Trigonal Hf3MoC4 from first principles

The starting structure is that of WTi3C4 (R-3m), with W replaced by Mo and Ti replaced by Hf.

How was it computed?
Structure relaxed by PBEsol in the program VASP. Relaxed separately: the machine-learned potential PET-MAD-S 1.6.

Computing times, on virtual CPUs of a shared server
Method | k-points | One run
PBEsol (VASP) | 12×12×12 | 3.4 min on 2 CPUs
PET-MAD-S 1.6 | n/a | under 1 s on 1 CPU
One run is the wall time to compute the 8-atom cell from scratch, at fixed geometry with those k-points, plus any analysis of its bands, orbitals and charges, which differs between methods.

The density of states is a broadened average over interpolated bands, and can be 20% or more from the value at the Fermi level itself. The formation energy's elemental references include diamond-cubic C. The k-mesh alone can make changes of about 3% in the density of states, so its trend here is hardly resolved.

Where are the atoms?
The crystal is trigonal (R-3m). Its primitive cell in fractional coordinates:
a, b, c = 3.204, 3.204, 10.617 Å; α, β, γ = 98.68°, 98.68°, 60°
C 0.8762 0.8762 0.6287
C 0.6283 0.6283 0.8849
C 0.3717 0.3717 0.1151
C 0.1238 0.1238 0.3713
Mo 0 0 0
Hf 0.7478 0.7478 0.2433
Hf 0.5 0.5 0.5
Hf 0.2522 0.2522 0.7567

What is known of its stability?
At 0 K, PET-MAD-S 1.6 finds it unstable, with imaginary vibration in a supercell of 32 atoms (down to 90i cm⁻¹).

What does the calculation predict?
Method | Formation energy (eV/atom) | Volume per atom (Å³) | Bulk modulus (GPa) | Density of states at E_F (states/eV per atom)
PBEsol | −0.784 | 11.62 | n/a | 0.22
PET-MAD-S 1.6 | −0.841 | 11.81 | 246 | n/a

It has no band gap in PBEsol, and the states at the Fermi level are mainly Mo d and C p.